Relaxed structures: Li2TaNbO6

Shear strain was applied to Li2TaNbO6 between [11-20] and [1-100]. The strain is the decrease of the right angle between them, in hundredths of a radian. Indices refer to the conventional cell of the ordered crystal (R-3). Only the atoms relaxed in the strained cells.

Li2TaNbO6 (R-3), +1.5% shear strain between [11-20] and [1-100], relaxed in PBE (VASP):
{"group": "P-1", "cell": {"a": 5.177, "b": 5.21, "c": 5.5, "alpha": 61.99, "beta": 62.06, "gamma": 60.65}, "sites": [["Li", "2i", 0.2221, 0.222, 0.3323], ["Nb", "1h", 0.5, 0.5, 0.5], ["O", "2i", 0.129, 0.3704, 0.7426], ["O", "2i", 0.2442, 0.8698, 0.2569], ["O", "2i", 0.3689, 0.7578, 0.7432], ["Ta", "1a", 0, 0, 0]]}

Li2TaNbO6 (R-3), +3% shear strain between [11-20] and [1-100], relaxed in PBE (VASP):
{"group": "P-1", "cell": {"a": 5.143, "b": 5.211, "c": 5.49, "alpha": 62.2, "beta": 62.34, "gamma": 61.29}, "sites": [["Li", "2i", 0.2217, 0.2212, 0.3325], ["Nb", "1h", 0.5, 0.5, 0.5], ["O", "2i", 0.128, 0.3708, 0.7423], ["O", "2i", 0.2457, 0.8694, 0.2568], ["O", "2i", 0.3678, 0.7584, 0.7434], ["Ta", "1a", 0, 0, 0]]}

Li2TaNbO6 (R-3), +4.5% shear strain between [11-20] and [1-100], relaxed in PBE (VASP):
{"group": "P-1", "cell": {"a": 5.109, "b": 5.212, "c": 5.479, "alpha": 62.4, "beta": 62.62, "gamma": 61.95}, "sites": [["Li", "2i", 0.2213, 0.2205, 0.3325], ["Nb", "1h", 0.5, 0.5, 0.5], ["O", "2i", 0.1271, 0.3711, 0.742], ["O", "2i", 0.2471, 0.869, 0.2566], ["O", "2i", 0.3667, 0.759, 0.7435], ["Ta", "1a", 0, 0, 0]]}
